Tetragonal CaNaO2 from first principles

CaNaO2 was modelled from CaAgO2 (Cmme) by replacing Ag by Na.

The geometry is from PBEsol (VASP, 520 eV cutoff) under symmetry constraints. Values from the machine-learned potential SevenNet-0 follow a separate relaxation.

Computing times, on virtual CPUs of a shared server
Method | k-points | One run
PBEsol (VASP) | 7×7×12 | 2 min on 2 CPUs
r2SCAN+rVV10 (VASP) | 7×7×12 | 4.3 min on 4 CPUs
SevenNet-0 | n/a | under 1 s on 1 CPU
One run is the wall time to compute the 8-atom cell from scratch, at fixed geometry with those k-points, plus any analysis of its bands, orbitals and charges, which differs between methods.

Property | Method and value
Formation energy (eV/atom) | PBEsol gives −1.846, SevenNet-0 gives −1.871
Volume per atom (Å³) | PBEsol gives 13.34, SevenNet-0 gives 13.97
Bulk modulus (GPa) | SevenNet-0 gives 72

It has no band gap in PBEsol, and the states at the Fermi level are mainly O p.

At 0 K, PBEsol finds no imaginary vibration at the zone centre.

data_CaNaO2
_symmetry_space_group_name_H-M 'P4/mmm'
_symmetry_Int_Tables_number 123
_cell_length_a 3.363
_cell_length_b 3.363
_cell_length_c 4.717
_cell_angle_alpha 90
_cell_angle_beta 90
_cell_angle_gamma 90
loop_
_atom_site_label
_atom_site_fract_x
_atom_site_fract_y
_atom_site_fract_z
O1 0 0 0.5
O2 0.5 0.5 0
Ca1 0 0 0
Na1 0.5 0.5 0.5